Relaxed structures from a DFT study of interstitial Au in Al2O3 (R-3c)

They can include metastable forms and reference structures, such as a clean host or a free molecule. Learned potentials proposed many of the starting structures, and made any amorphous part.

A periodic cell (Al76AuO114, charge +4, atomic moments summing to 0.9 μB), relaxed in r2SCAN:
191
Lattice="7.1392 9.6176 4.3319 11.8987 -1.3739 -4.3319 -4.7595 10.9915 -4.3319" pbc="T T T"
O 7.873 8.134 -7.589
O 5.507 9.741 -7.597
O 8.113 10.969 -7.586
Al 7.139 9.591 -6.728
Al 7.122 6.877 -6.262
Al 4.766 10.967 -6.254
Al 9.549 13.721 -6.338
Al 9.51 10.935 -6.211
O 10.84 5.703 -5.45
O 8.805 4.237 -5.4
O 6.223 5.489 -5.417
O 4.042 6.763 -5.418
O 8.744 6.79 -5.412
O 1.651 8.357 -5.405
O 6.403 8.358 -5.419
O 11.166 8.384 -5.427
O 3.838 9.614 -5.422
O 8.588 9.602 -5.41
O 1.657 10.885 -5.42
O 6.423 10.879 -5.43
O 11.171 10.91 -5.434
O 4.045 12.469 -5.417
O 6.244 13.725 -5.425
O 8.825 12.428 -5.322
O 11.019 13.773 -5.335
O 8.767 15.001 -5.329
Al 7.137 4.109 -4.582
Au 11.858 4.122 -4.564
Al 4.763 8.247 -4.581
Al -0.006 8.253 -4.594
Al 9.518 8.252 -4.568
Al 2.408 12.346 -4.579
Al 7.129 12.335 -4.541
Al 11.932 12.354 -4.549
Al 9.529 16.515 -4.539
Al 11.857 1.242 -4.06
Al 4.787 5.507 -4.121
Al 9.429 5.568 -4.111
Al -2.382 9.602 -4.1
Al 2.385 9.627 -4.104
Al 7.135 9.606 -4.083
Al 11.895 9.615 -4.093
Al 4.758 13.739 -4.071
Al 11.91 17.865 -4.086
Al 9.524 13.733 -3.88
O 8.077 0 -3.254
O 3.102 5.404 -3.333
O 12.821 8.232 -3.264
O -1.453 8.255 -3.279
O 3.309 8.258 -3.254
O 10.247 9.501 -3.258
O -1.633 11.131 -3.256
O 3.113 11.103 -3.257
O 12.631 11.092 -3.257
O 5.679 12.363 -3.251
O 3.102 13.63 -3.265
O -1.614 13.752 -3.26
O 5.488 15.227 -3.259
O 15 15.226 -3.255
O 12.824 16.489 -3.259
O 10.255 17.755 -3.254
O 10.253 1.27 -3.248
O 12.826 2.655 -3.189
O 7.862 2.852 -3.248
O 5.659 4.12 -3.237
O 10.389 4.169 -3.181
O 7.841 5.384 -3.249
O 12.678 5.387 -3.198
O 0.729 6.948 -3.21
O 5.479 6.979 -3.239
O 10.239 6.983 -3.244
O 8.056 8.243 -3.24
O 0.74 9.502 -3.247
O 5.488 9.504 -3.25
O 7.857 11.092 -3.242
O 0.941 12.348 -3.246
O 10.458 12.349 -3.213
O 7.851 13.625 -3.215
O 12.644 13.619 -3.248
O 10.256 15.24 -3.213
O 8.062 16.497 -3.246
Al 4.805 2.695 -2.452
Al 2.411 6.908 -2.471
Al 9.481 2.699 -2.376
Al -2.407 6.892 -2.45
Al 7.133 6.879 -2.406
Al 11.865 6.933 -2.374
Al 0.015 10.995 -2.399
Al 4.755 10.986 -2.415
Al 9.514 10.965 -2.415
Al 14.273 10.974 -2.417
Al 2.397 15.109 -2.404
Al 7.121 15.131 -2.404
Al 11.926 15.115 -2.415
Al 9.527 19.241 -2.412
Al 2.405 4.082 -2.321
Al 0.007 8.3 -1.966
Al 16.589 12.367 -1.966
Al 4.774 -0.017 -1.938
Al 7.152 4.125 -1.942
Al 9.501 8.244 -1.92
Al 14.281 8.246 -1.924
Al 4.771 8.257 -1.936
Al 11.92 12.341 -1.922
Al 2.39 12.362 -1.925
Al 7.113 12.353 -1.918
Al 0.062 16.494 -1.881
Al 4.755 16.492 -1.921
Al 9.529 16.512 -1.916
Al 11.876 4.162 -1.765
O 4.048 1.511 -1.08
O 1.594 2.819 -1.053
O 6.205 2.762 -1.085
O -0.77 3.88 -1.113
O 8.809 4.005 -1.099
O 3.925 4.063 -1.069
O 1.782 5.438 -1.117
O 6.431 5.6 -1.091
O 11.156 5.637 -1.068
O 15.914 5.585 -1.103
O 3.829 6.85 -1.074
O 8.591 6.869 -1.081
O 13.351 6.855 -1.104
O 1.646 8.072 -1.07
O 6.399 8.12 -1.07
O 11.161 8.137 -1.079
O 15.933 8.122 -1.084
O 4.019 9.717 -1.086
O 8.784 9.724 -1.081
O 13.554 9.719 -1.09
O 1.455 10.99 -1.089
O 6.21 10.983 -1.077
O 10.981 10.972 -1.091
O 15.738 10.981 -1.092
O 4.028 12.245 -1.094
O 8.784 12.238 -1.113
O 13.558 12.242 -1.081
O 11.192 13.848 -1.12
O 1.654 13.854 -1.099
O 6.401 13.854 -1.081
O 3.844 15.111 -1.085
O 8.585 15.126 -1.107
O 1.677 16.376 -1.085
O 6.408 16.377 -1.077
O 4.033 17.977 -1.088
O 6.219 19.25 -1.084
Al 9.527 13.739 -0.445
Al 2.419 1.269 -0.258
Al 4.851 5.536 -0.259
Al 7.132 9.61 -0.251
Al 16.638 9.602 -0.252
Al 4.749 13.729 -0.264
Al 9.501 5.506 -0.226
Al 2.375 9.642 -0.247
Al 11.907 9.611 -0.249
Al 2.392 17.865 -0.24
Al 2.431 4.071 0.011
Al 7.158 6.88 0.245
Al 2.446 6.971 0.247
Al 4.745 10.976 0.224
Al 9.531 10.954 0.206
Al 14.288 10.978 0.227
Al 2.384 15.113 0.237
Al 7.115 15.119 0.222
Al 4.867 2.705 0.252
Al 11.894 6.878 0.265
O 10.301 12.45 1.001
O 8.036 13.7 1.026
O 5.469 4.248 1.07
O 3.173 5.406 1.058
O 8.055 5.495 1.08
O 5.455 6.74 1.08
O 10.245 6.756 1.089
O 3.131 8.371 1.094
O 7.869 8.357 1.082
O 12.637 8.35 1.08
O 5.691 9.623 1.087
O 10.45 9.618 1.088
O 3.104 10.872 1.076
O 7.895 10.886 1.09
O 12.646 10.856 1.075
O 5.46 12.467 1.063
O 3.293 13.735 1.075
O 5.493 14.998 1.112
Al 7.086 12.325 1.833
Al 9.528 8.237 1.915
Al 4.774 8.257 1.941
Al 7.145 9.589 2.39
O 6.215 8.232 3.241
O 8.789 9.496 3.236
O 6.45 11.102 3.245

A periodic cell (Al76AuO114, charge +5), relaxed in r2SCAN:
191
Lattice="7.1392 9.6176 4.3319 11.8987 -1.3739 -4.3319 -4.7595 10.9915 -4.3319" pbc="T T T"
O 7.882 8.162 -7.597
O 5.489 9.736 -7.597
O 8.014 11.037 -7.499
Al 7.109 9.604 -6.716
Al 4.754 10.994 -6.256
Al 7.143 6.866 -6.25
Al 9.514 10.994 -6.044
O 8.808 4.228 -5.414
O 6.208 5.486 -5.411
O 10.979 5.49 -5.412
O 8.793 6.75 -5.422
O 4.016 6.755 -5.419
O 1.639 8.375 -5.439
O 6.404 8.35 -5.423
O 11.179 8.352 -5.423
O 3.83 9.621 -5.422
O 8.586 9.603 -5.392
O 1.654 10.896 -5.417
O 6.394 10.872 -5.416
O 11.19 10.883 -5.391
O 4.023 12.482 -5.415
O 8.785 12.501 -5.382
O 6.214 13.739 -5.427
O 10.981 13.754 -5.417
O 8.79 15.012 -5.422
Al 7.178 4.125 -4.621
Al 11.887 4.137 -4.553
Al 0.013 8.222 -4.564
Al 9.526 8.218 -4.588
Al 4.756 8.254 -4.586
Al 7.11 12.371 -4.584
Al 11.919 12.388 -4.57
Al 9.519 16.499 -4.584
Al 2.432 12.306 -4.528
Al 4.73 5.549 -4.139
Al 9.535 5.498 -4.098
Al 2.379 9.597 -4.092
Al 7.117 9.599 -4.092
Al 11.927 9.611 -4.087
Al 4.765 13.749 -4.088
Al 9.507 13.768 -4.08
Al 11.899 17.857 -4.09
Al 11.825 1.392 -4.042
Al -2.36 9.562 -4.044
Al 0.047 13.815 -3.836
O 8.059 -0.002 -3.262
O 10.214 1.264 -3.254
O 12.647 2.838 -3.271
O 10.442 4.111 -3.255
O 7.867 5.395 -3.257
O 0.74 6.969 -3.253
O 5.476 6.979 -3.26
O 10.251 6.976 -3.254
O 3.299 8.235 -3.264
O 8.06 8.231 -3.263
O 0.723 9.502 -3.267
O 5.481 9.502 -3.25
O 10.256 9.492 -3.288
O 7.845 11.107 -3.29
O 12.64 11.113 -3.251
O 0.899 12.355 -3.262
O 5.67 12.369 -3.251
O 10.457 12.384 -3.277
O 3.082 13.637 -3.27
O 7.854 13.635 -3.254
O 8.064 16.493 -3.259
O 10.249 17.75 -3.261
O 7.845 2.873 -3.227
O 5.731 4.223 -3.23
O 3.108 5.323 -3.235
O 12.628 5.375 -3.246
O -1.441 8.223 -3.249
O 12.827 8.243 -3.249
O -1.659 11.082 -3.207
O 3.097 11.095 -3.244
O -1.622 13.636 -3.172
O 12.633 13.632 -3.238
O 5.486 15.228 -3.246
O 10.249 15.228 -3.244
O 15.018 15.237 -3.244
O 12.829 16.494 -3.242
Al 9.512 10.993 -2.628
Al 9.522 2.747 -2.397
Al 14.268 2.791 -2.37
Al -2.371 6.863 -2.403
Al 2.379 6.901 -2.41
Al 7.123 6.891 -2.421
Al 11.907 6.864 -2.425
Al 0.017 10.96 -2.379
Al 4.758 10.988 -2.418
Al 14.294 10.985 -2.44
Al 2.413 15.139 -2.373
Al 7.136 15.122 -2.42
Al 11.901 15.126 -2.43
Al 9.561 19.222 -2.422
Au 4.794 2.747 -2.344
Al 9.512 8.207 -1.966
Al 7.11 12.382 -1.957
Al 4.834 -0.159 -1.926
Al 11.89 4.131 -1.917
Al 2.299 4.239 -1.923
Al 7.246 4.207 -1.928
Al 0.003 8.232 -1.916
Al 4.747 8.246 -1.944
Al 14.294 8.235 -1.949
Al 2.388 12.367 -1.895
Al 11.926 12.377 -1.948
Al 16.65 12.378 -1.936
Al 0.018 16.508 -1.883
Al 4.77 16.468 -1.917
Al 9.51 16.5 -1.947
O 8.737 9.703 -1.175
O 8.803 12.279 -1.165
O 3.914 1.351 -1.138
O 1.62 2.656 -1.114
O -0.683 3.988 -1.091
O 8.814 4.021 -1.075
O 1.63 5.631 -1.072
O 6.411 5.604 -1.077
O 11.171 5.615 -1.09
O 15.926 5.613 -1.087
O 3.832 6.865 -1.099
O 8.592 6.87 -1.079
O 13.353 6.884 -1.088
O 1.655 8.135 -1.09
O 6.394 8.11 -1.091
O 11.147 8.142 -1.085
O 15.946 8.133 -1.104
O 4.042 9.731 -1.09
O 13.587 9.732 -1.101
O 1.461 10.991 -1.088
O 6.241 10.996 -1.075
O 11.009 10.955 -1.148
O 15.759 10.996 -1.09
O 4.037 12.258 -1.096
O 13.549 12.25 -1.054
O 1.653 13.859 -1.093
O 6.418 13.854 -1.075
O 3.842 15.118 -1.078
O 8.584 15.139 -1.088
O 1.666 16.385 -1.062
O 6.407 16.382 -1.082
O 4.028 18.011 -1.086
O 6.18 19.231 -1.096
O 6.259 2.814 -1.002
O 3.978 4.019 -1.01
O 11.164 13.819 -1.044
Al 11.956 9.579 -0.357
Al 2.388 9.616 -0.253
Al 7.093 9.573 -0.296
Al 4.759 13.742 -0.251
Al 9.481 13.79 -0.32
Al 9.534 5.503 -0.236
Al 4.793 5.59 -0.2
Al 16.657 9.6 -0.247
Al 9.502 10.947 -0.176
Al 2.376 17.859 -0.22
Al 2.326 1.386 0.155
Al 11.905 6.842 0.21
Al 2.371 6.883 0.242
Al 7.158 6.867 0.239
Al 4.747 10.994 0.217
Al 14.358 10.999 0.196
Al 7.12 15.125 0.229
Al 2.389 15.124 0.257
O 5.523 4.299 1.117
O 3.316 5.487 1.058
O 8.077 5.515 1.098
O 5.504 6.785 1.087
O 10.266 6.752 1.071
O 3.114 8.353 1.071
O 7.869 8.392 1.09
O 12.606 8.368 1.058
O 5.712 9.64 1.079
O 10.312 9.691 1.097
O 12.675 10.776 1.065
O 3.116 10.875 1.066
O 7.986 10.948 1.08
O 10.156 12.319 1.058
O 5.467 12.473 1.068
O 3.302 13.745 1.084
O 8.075 13.714 1.087
O 5.497 14.989 1.092
Al 9.497 8.136 1.903
Al 4.738 8.242 1.92
Al 7.044 12.405 1.897
Al 9.455 10.938 2.148
Al 7.04 9.57 2.419
O 8.785 9.656 3.238
O 6.446 11.119 3.232
O 6.212 8.229 3.257

A periodic cell (Al32AuO48, charge -1), relaxed in r2SCAN:
81
Lattice="-4.7595 -8.2436 0 -9.5189 0 0 -4.7595 -2.7479 -8.6638" pbc="T T T"
Al -9.547 -8.259 -8.449
Al -7.114 -4.154 -8.429
Al -11.881 -4.095 -8.372
Al -14.293 -8.27 -8.278
O -8.788 -6.779 -7.664
O -6.094 -5.5 -7.696
O -8.844 -4.184 -7.694
O -13.359 -9.638 -7.562
O -8.616 -9.602 -7.58
O -11.174 -8.378 -7.593
O -13.509 -6.778 -7.598
O -10.956 -5.535 -7.614
O -13.497 -4.196 -7.555
O -6.406 -2.657 -7.581
O -11.182 -2.596 -7.604
O -15.938 -8.403 -7.518
Al -7.096 -6.856 -6.837
Al -4.736 -2.747 -6.758
Al -11.88 -6.88 -6.743
Al -9.545 -2.75 -6.719
Al -14.243 -5.498 -6.362
Al -9.517 -5.481 -6.449
Al -11.894 -9.614 -6.274
Al -16.654 -9.607 -6.231
O -7.649 -5.414 -5.946
O -10.424 -3.984 -5.619
O -10.438 -6.918 -5.451
O -5.406 -4.008 -5.455
O -10.262 -9.75 -5.421
O -15.004 -9.738 -5.395
O -12.621 -8.138 -5.435
O -7.863 -8.089 -5.432
O -15.172 -6.882 -5.437
O -12.625 -5.628 -5.428
O -12.834 -2.713 -5.416
O -8.066 -2.709 -5.441
Al -7.037 -4.086 -4.778
Al -14.248 -8.269 -4.586
Al -9.504 -8.303 -4.561
Al -11.936 -4.113 -4.606
Al -7.046 -6.965 -4.054
Al -11.92 -6.886 -4.092
Au -8.904 -5.281 -4.106
Al -4.777 -2.781 -4.102
Al -9.476 -2.772 -3.944
O -6.174 -8.315 -3.26
O -10.978 -8.249 -3.263
O -13.569 -6.992 -3.262
O -6.371 -5.422 -3.259
O -3.894 -4.141 -3.258
O -11.237 -2.89 -3.282
O -6.479 -2.899 -3.291
O -8.736 -1.212 -3.264
O -8.669 -7.32 -3.204
O -11.324 -5.41 -3.169
O -4.051 -1.385 -3.243
Al -4.784 -5.523 -2.414
Al -7.116 -1.366 -2.378
Al -2.394 -1.403 -2.422
O -8.989 -3.565 -2.341
Al -9.72 -5.353 -2.063
Al -14.266 -8.253 -1.94
Al -9.498 -8.265 -1.911
Al -12.025 -4.133 -1.928
Al -7.206 -4.092 -1.915
O -7.839 -8.391 -1.074
O -12.631 -8.324 -1.091
O -5.523 -6.788 -1.091
O -12.891 -5.531 -1.081
O -5.522 -4.249 -1.115
O -3.132 -2.644 -1.1
O -10.426 -1.393 -1.137
O -5.654 -1.35 -1.115
O -10.26 -6.797 -1.048
O -8.107 -5.506 -1.024
O -7.686 -2.537 -0.932
O -10.536 -4.351 -0.838
Al -9.473 -2.828 -0.485
Al -4.789 -2.748 -0.32
Al -11.927 -6.874 -0.227
Al -7.159 -6.898 -0.245

A periodic cell (Al32AuO48, charge -3), relaxed in r2SCAN:
81
Lattice="-4.7595 -8.2436 0 -9.5189 0 0 -4.7595 -2.7479 -8.6638" pbc="T T T"
Al -7.168 -4.186 -8.367
Al -11.92 -4.057 -8.432
Al -14.327 -8.217 -8.306
Al -9.667 -8.29 -8.092
O -13.561 -4.204 -7.578
O -11.186 -2.606 -7.56
O -6.418 -2.628 -7.584
O -8.604 -9.681 -7.547
O -13.436 -9.631 -7.458
O -15.984 -8.345 -7.537
O -8.831 -6.699 -7.537
O -6.299 -5.475 -7.48
O -11.008 -5.388 -7.544
O -8.82 -4.21 -7.532
O -13.748 -6.661 -7.346
Al -4.771 -2.788 -6.671
Al -9.558 -2.724 -6.702
O -10.624 -8.289 -6.553
Al -7.206 -6.871 -6.614
Al -11.901 -6.787 -6.557
Al -16.696 -9.628 -6.227
Al -11.909 -9.591 -6.241
Al -9.552 -5.409 -6.234
Al -14.369 -5.511 -6.146
O -7.966 -8.178 -5.476
O -15.055 -9.703 -5.365
O -12.708 -8.094 -5.359
O -7.934 -5.581 -5.369
O -5.509 -4.032 -5.425
O -10.273 -3.933 -5.387
O -12.794 -2.777 -5.384
O -8.084 -2.736 -5.399
O -15.316 -6.871 -5.318
O -12.715 -5.544 -5.327
O -5.477 -1.716 -5.258
O -10.562 -6.515 -5.248
Al -9.719 -8.196 -4.887
Al -7.142 -4.112 -4.634
Al -14.352 -8.199 -4.541
Al -11.897 -4.109 -4.506
Al -9.538 -2.725 -4.08
Al -11.931 -6.798 -3.991
Al -4.743 -2.761 -4.002
Al -7.268 -6.811 -3.753
O -9.065 -7.15 -3.508
O -6.292 -5.23 -3.365
O -11.08 -8.261 -3.293
O -8.62 -4.114 -3.266
O -6.487 -2.759 -3.308
O -6.262 -8.291 -3.21
O -13.575 -6.96 -3.24
O -3.789 -4.127 -3.236
O -11.149 -2.858 -3.21
O -8.821 -1.246 -3.241
O -11.171 -5.352 -3.13
O -4.019 -1.371 -3.134
Al -7.153 -1.306 -2.396
Al -9.418 -5.555 -2.309
Al -4.757 -5.468 -2.319
Al -2.395 -1.447 -2.349
Al -7.13 -3.941 -2.125
Al -9.518 -8.26 -2.036
O -7.761 -6.39 -1.991
Al -14.242 -8.311 -1.94
Al -11.906 -4.154 -1.86
O -5.4 -3.972 -1.364
O -5.357 -6.883 -1.162
O -12.605 -8.292 -1.086
O -10.241 -6.77 -1.067
O -7.906 -2.46 -1.121
O -5.694 -1.316 -1.072
O -12.851 -5.477 -1.025
O -10.328 -4.195 -0.994
O -3.085 -2.697 -1.007
O -10.438 -1.398 -1.042
O -3.162 -0.328 -1.018
Al -7.011 -7.145 -0.523
Al -11.927 -6.823 -0.221
Al -9.504 -2.772 -0.178
Al -4.772 -2.728 -0.246
Au -7.256 -4.939 -0.103

A periodic cell (Al32AuO48, charge -3), relaxed in r2SCAN:
81
Lattice="-4.7595 -8.2436 0 -9.5189 0 0 -4.7595 -2.7479 -8.6638" pbc="T T T"
Al -9.537 -8.261 -8.434
Al -14.27 -8.248 -8.288
Al -11.884 -4.223 -8.346
Al -7.136 -4.258 -8.222
O -15.401 -5.624 -7.89
O -8.999 -4.101 -7.813
O -13.362 -9.657 -7.564
O -8.623 -9.612 -7.579
O -15.952 -8.37 -7.559
O -11.155 -8.398 -7.573
O -8.735 -6.791 -7.631
O -6.401 -2.67 -7.564
O -11.244 -2.628 -7.604
O -10.854 -5.554 -7.481
O -13.46 -4.156 -7.496
O -13.512 -6.959 -7.359
Al -7.045 -6.781 -6.825
Al -11.842 -6.892 -6.716
Al -9.595 -2.727 -6.742
Al -4.729 -2.744 -6.728
O -7.429 -4.986 -6.469
Al -14.177 -5.511 -6.421
Al -9.382 -5.469 -6.414
Al -11.915 -9.584 -6.259
Al -16.687 -9.578 -6.243
O -10.421 -3.907 -5.578
O -10.261 -9.758 -5.418
O -15.049 -9.671 -5.45
O -12.639 -8.142 -5.4
O -7.909 -8.135 -5.396
O -10.503 -6.986 -5.391
O -15.265 -6.785 -5.447
O -12.611 -5.607 -5.411
O -5.332 -4.019 -5.441
O -12.817 -2.685 -5.372
O -8.09 -2.652 -5.425
Al -7.009 -4.078 -4.905
Al -14.343 -8.159 -4.661
Al -11.912 -4.114 -4.588
Al -9.545 -8.281 -4.539
Au -8.88 -5.076 -4.167
Al -11.95 -6.93 -4.103
Al -4.743 -2.782 -4.088
Al -7.205 -6.856 -4.022
Al -9.488 -2.66 -3.951
O -13.616 -9.234 -3.425
O -6.292 -8.227 -3.263
O -13.605 -6.908 -3.271
O -6.41 -2.923 -3.344
O -11.048 -8.328 -3.246
O -11.295 -5.495 -3.189
O -6.37 -5.431 -3.155
O -3.84 -4.129 -3.229
O -11.213 -2.87 -3.234
O -4.064 -1.364 -3.2
O -8.871 -7.237 -3.091
Al -7.286 -1.466 -2.519
Al -4.772 -5.484 -2.389
O -8.61 -2.867 -2.36
Al -2.404 -1.375 -2.353
Al -9.649 -5.724 -2.15
Al -14.317 -8.208 -2.006
Al -9.587 -8.406 -1.878
Al -11.925 -4.175 -1.936
Al -7.245 -4.148 -1.914
O -10.444 -1.342 -1.173
O -12.698 -8.456 -1.119
O -7.887 -8.423 -1.068
O -5.507 -6.797 -1.053
O -12.841 -5.558 -1.071
O -10.313 -4.41 -1.058
O -5.476 -4.275 -1.083
O -5.804 -1.494 -1.144
O -10.318 -6.929 -0.998
O -8.11 -5.595 -1.007
O -3.105 -2.699 -1.049
Al -9.456 -2.8 -0.684
O -7.678 -2.979 -0.473
Al -4.803 -2.772 -0.291
Al -11.969 -6.968 -0.228
Al -7.16 -6.966 -0.231

A periodic cell (Al32AuO48, charge +5), relaxed in HSE06:
81
Lattice="-4.7595 -8.2436 0 -9.5189 0 0 -4.7595 -2.7479 -8.6638" pbc="T T T"
Al -11.926 -9.583 -8.517
Al -14.288 -8.217 -8.41
Al -11.874 -4.117 -8.408
Al -7.08 -4.109 -8.411
Al -9.465 -8.18 -8.198
O -15.94 -8.352 -7.659
O -8.592 -9.627 -7.617
O -13.496 -6.754 -7.622
O -8.744 -6.678 -7.616
O -10.928 -5.489 -7.603
O -6.153 -5.472 -7.635
O -13.524 -4.218 -7.586
O -8.746 -4.169 -7.621
O -11.146 -2.621 -7.589
O -13.373 -9.546 -7.495
O -11.112 -8.335 -7.499
O -6.395 -2.63 -7.53
Al -7.08 -6.835 -6.937
Al -11.879 -6.819 -6.737
Al -4.723 -2.758 -6.732
Al -9.508 -2.733 -6.737
Al -16.641 -9.634 -6.272
Al -14.228 -5.468 -6.279
Al -9.491 -5.461 -6.269
Al -11.873 -9.597 -6.071
O -7.893 -8.132 -5.528
O -15.149 -6.895 -5.513
O -7.808 -5.56 -5.507
O -15.014 -9.709 -5.406
O -10.216 -9.735 -5.386
O -12.575 -8.089 -5.385
O -10.377 -6.84 -5.402
O -12.597 -5.596 -5.415
O -10.2 -3.992 -5.431
O -5.461 -4.025 -5.383
O -12.806 -2.739 -5.409
O -8.059 -2.718 -5.387
Al -14.231 -8.252 -4.663
Al -9.497 -8.253 -4.6
Al -11.841 -4.109 -4.647
Al -7.135 -4.077 -4.634
Al -7.123 -6.891 -4.509
Al -11.816 -6.841 -4.129
Al -9.496 -2.741 -4.107
Al -4.753 -2.704 -4.115
O -10.912 -8.211 -3.26
O -6.309 -8.141 -3.255
O -13.488 -7.034 -3.257
O -8.638 -6.903 -3.264
O -6.448 -5.519 -3.273
O -11.179 -5.352 -3.255
O -11.136 -2.852 -3.269
O -8.78 -1.231 -3.273
O -8.555 -4.131 -3.247
O -3.773 -4.031 -3.226
O -6.386 -2.892 -3.24
O -4.006 -1.213 -3.243
Al -9.569 -5.453 -2.452
Al -2.369 -1.428 -2.451
Al -7.091 -1.352 -2.428
Au -4.704 -5.478 -2.328
Al -7.169 -6.897 -2.19
Al -14.173 -8.37 -1.927
Al -9.572 -8.268 -1.915
Al -11.782 -4.035 -1.938
Al -7.199 -3.995 -1.923
O -5.563 -6.85 -1.153
O -12.577 -8.333 -1.104
O -7.83 -8.188 -1.101
O -10.189 -6.729 -1.117
O -7.886 -5.574 -1.117
O -10.161 -4.23 -1.103
O -7.864 -2.576 -1.093
O -3.072 -2.579 -1.101
O -10.445 -1.354 -1.113
O -5.669 -1.371 -1.094
O -12.761 -5.417 -1.042
O -5.515 -4.215 -1.046
Al -11.83 -6.917 -0.233
Al -9.478 -2.72 -0.236
Al -4.704 -2.656 -0.227

A periodic cell (Al32AuO48, charge +4, net moment 1 μB), relaxed in HSE06:
81
Lattice="-4.7595 -8.2436 0 -9.5189 0 0 -4.7595 -2.7479 -8.6638" pbc="T T T"
Al -14.298 -8.232 -8.468
Al -11.912 -4.077 -8.457
Al -7.181 -4.087 -8.451
Al -9.541 -8.218 -8.248
O -13.524 -6.734 -7.702
O -6.265 -5.508 -7.678
O -13.594 -4.175 -7.693
O -13.376 -9.571 -7.629
O -8.594 -9.58 -7.554
O -15.923 -8.314 -7.586
O -11.199 -8.343 -7.56
O -8.838 -6.709 -7.564
O -11.035 -5.451 -7.577
O -8.813 -4.205 -7.591
O -11.207 -2.6 -7.61
O -6.443 -2.641 -7.549
Al -11.916 -6.86 -6.776
Al -7.185 -6.862 -6.82
Al -9.558 -2.696 -6.817
Al -4.765 -2.701 -6.8
Al -14.289 -5.494 -6.673
Al -16.688 -9.592 -6.278
Al -11.916 -9.551 -6.293
Al -9.591 -5.449 -6.304
O -5.406 -4.143 -5.463
O -8.218 -2.524 -5.46
O -15.083 -9.686 -5.435
O -10.269 -9.749 -5.418
O -12.652 -8.056 -5.426
O -7.872 -8.089 -5.436
O -15.104 -6.756 -5.413
O -10.493 -6.826 -5.435
O -7.922 -5.67 -5.449
O -12.769 -5.524 -5.428
O -10.245 -3.968 -5.436
O -12.857 -2.743 -5.422
Al -14.284 -8.292 -4.62
Al -9.549 -8.208 -4.602
Al -11.846 -4.064 -4.622
Au -7.196 -4.085 -4.577
Al -14.261 -5.508 -4.341
Al -7.213 -6.956 -4.075
Al -11.839 -6.882 -4.093
Al -9.612 -2.657 -4.129
Al -4.707 -2.617 -4.097
O -10.978 -8.233 -3.273
O -6.203 -8.223 -3.275
O -8.827 -6.946 -3.275
O -13.554 -6.822 -3.276
O -11.22 -5.343 -3.293
O -3.987 -4.183 -3.289
O -11.242 -2.845 -3.277
O -8.817 -1.195 -3.27
O -4.029 -1.195 -3.266
O -6.247 -5.539 -3.206
O -8.659 -4.043 -3.234
O -6.38 -2.832 -3.245
Al -9.571 -5.512 -2.422
Al -7.175 -1.292 -2.412
Al -2.407 -1.343 -2.415
Al -4.758 -5.483 -2.027
Al -14.323 -8.235 -1.919
Al -9.535 -8.222 -1.922
Al -11.897 -4.093 -1.927
Al -7.164 -4.073 -1.812
O -10.243 -4.222 -1.161
O -12.655 -8.293 -1.131
O -7.882 -8.335 -1.1
O -10.273 -6.728 -1.113
O -8.06 -5.486 -1.141
O -7.885 -2.572 -1.143
O -3.157 -2.626 -1.131
O -10.492 -1.353 -1.139
O -5.712 -1.355 -1.113
O -5.479 -6.774 -0.994
O -12.809 -5.428 -1.014
O -5.539 -4.208 -1.008
Al -9.548 -2.713 -0.451
Al -7.178 -6.861 -0.248
Al -11.902 -6.846 -0.248
Al -4.776 -2.698 -0.248

A periodic cell (Al32AuO48, charge +3, net moment 2 μB), relaxed in HSE06:
81
Lattice="-4.7595 -8.2436 0 -9.5189 0 0 -4.7595 -2.7479 -8.6638" pbc="T T T"
Al -14.302 -8.226 -8.469
Al -11.902 -4.08 -8.459
Al -7.181 -4.088 -8.448
Al -9.549 -8.234 -8.267
O -13.52 -6.738 -7.696
O -6.265 -5.505 -7.678
O -13.58 -4.178 -7.712
O -13.382 -9.571 -7.635
O -8.601 -9.594 -7.557
O -15.93 -8.319 -7.583
O -11.201 -8.349 -7.56
O -8.847 -6.728 -7.597
O -11.028 -5.455 -7.571
O -8.807 -4.212 -7.58
O -11.206 -2.601 -7.601
O -6.438 -2.642 -7.549
Al -11.914 -6.862 -6.773
Al -7.204 -6.868 -6.821
Al -9.557 -2.699 -6.803
Al -4.755 -2.724 -6.777
Al -14.281 -5.487 -6.68
Al -16.687 -9.604 -6.269
Al -11.914 -9.555 -6.293
Al -9.576 -5.471 -6.296
O -7.952 -5.781 -5.484
O -5.3 -4.14 -5.505
O -8.224 -2.511 -5.469
O -10.272 -9.753 -5.413
O -15.083 -9.692 -5.427
O -12.654 -8.062 -5.426
O -7.875 -8.137 -5.427
O -15.096 -6.757 -5.421
O -10.494 -6.843 -5.436
O -12.738 -5.542 -5.421
O -10.237 -3.979 -5.428
O -12.837 -2.733 -5.408
Au -7.214 -4.061 -4.656
Al -14.29 -8.29 -4.621
Al -9.544 -8.218 -4.596
Al -11.842 -4.059 -4.616
Al -14.267 -5.489 -4.359
Al -11.844 -6.875 -4.097
Al -7.226 -6.932 -4.102
Al -9.589 -2.676 -4.104
Al -4.742 -2.625 -4.076
O -10.979 -8.22 -3.267
O -6.211 -8.207 -3.278
O -8.828 -6.945 -3.267
O -13.565 -6.814 -3.283
O -11.221 -5.342 -3.284
O -3.978 -4.184 -3.284
O -11.242 -2.842 -3.269
O -8.815 -1.185 -3.267
O -4.033 -1.195 -3.258
O -6.259 -5.5 -3.246
O -8.708 -4.02 -3.154
O -6.34 -2.783 -3.16
Al -9.564 -5.489 -2.418
Al -7.157 -1.298 -2.409
Al -2.409 -1.336 -2.421
Al -4.777 -5.475 -2.042
Al -14.318 -8.231 -1.927
Al -9.534 -8.212 -1.92
Al -11.904 -4.095 -1.925
Al -7.174 -4.047 -1.894
O -12.652 -8.285 -1.135
O -7.881 -8.332 -1.097
O -10.274 -6.722 -1.109
O -8.056 -5.474 -1.142
O -10.271 -4.223 -1.124
O -7.878 -2.563 -1.129
O -3.162 -2.624 -1.13
O -10.491 -1.35 -1.144
O -5.7 -1.326 -1.074
O -5.49 -6.773 -1.007
O -12.82 -5.438 -1.023
O -5.555 -4.214 -1.016
Al -9.541 -2.712 -0.456
Al -7.187 -6.851 -0.252
Al -11.905 -6.845 -0.244
Al -4.785 -2.708 -0.249
